Relaxed structures: SnSb2Se2Te2

Sheets with different numbers of (0001) layers were taken from layered SnSb2Se2Te2, stacked as in the bulk. Indices refer to the conventional cell of the ordered crystal (R3m). Each sheet stands free in vacuum, and its atoms and in-plane lattice relaxed.

A sheet of SnSb2Se2Te2 (R3m), 1 layer, relaxed in rVV10:
7
Lattice="4.2479 0 0 -2.124 3.6788 0 0 0 24.1158" pbc="T T F"
Se 0 0 6.408
Sn 0 2.453 7.805
Te 2.124 1.226 10.441
Sb 0 0 12.229
Se 0 2.453 14.07
Sb 2.124 1.226 15.925
Te 0 0 17.687

A sheet of SnSb2Se2Te2 (R3m), 2 layers, relaxed in rVV10:
14
Lattice="4.2697 0 0 -2.1349 3.6977 0 0 0 37.8701" pbc="T T F"
Se 0 0 6.367
Sn 0 2.465 7.752
Te 2.135 1.233 10.355
Sb 0 0 12.134
Se 0 2.465 13.951
Sb 2.135 1.233 15.81
Te 0 0 17.564
Se 0 2.465 20.307
Sn 2.135 1.233 21.718
Te 0 0 24.286
Sb 0 2.465 26.07
Se 2.135 1.233 27.879
Sb 0 0 29.738
Te 0 2.465 31.48
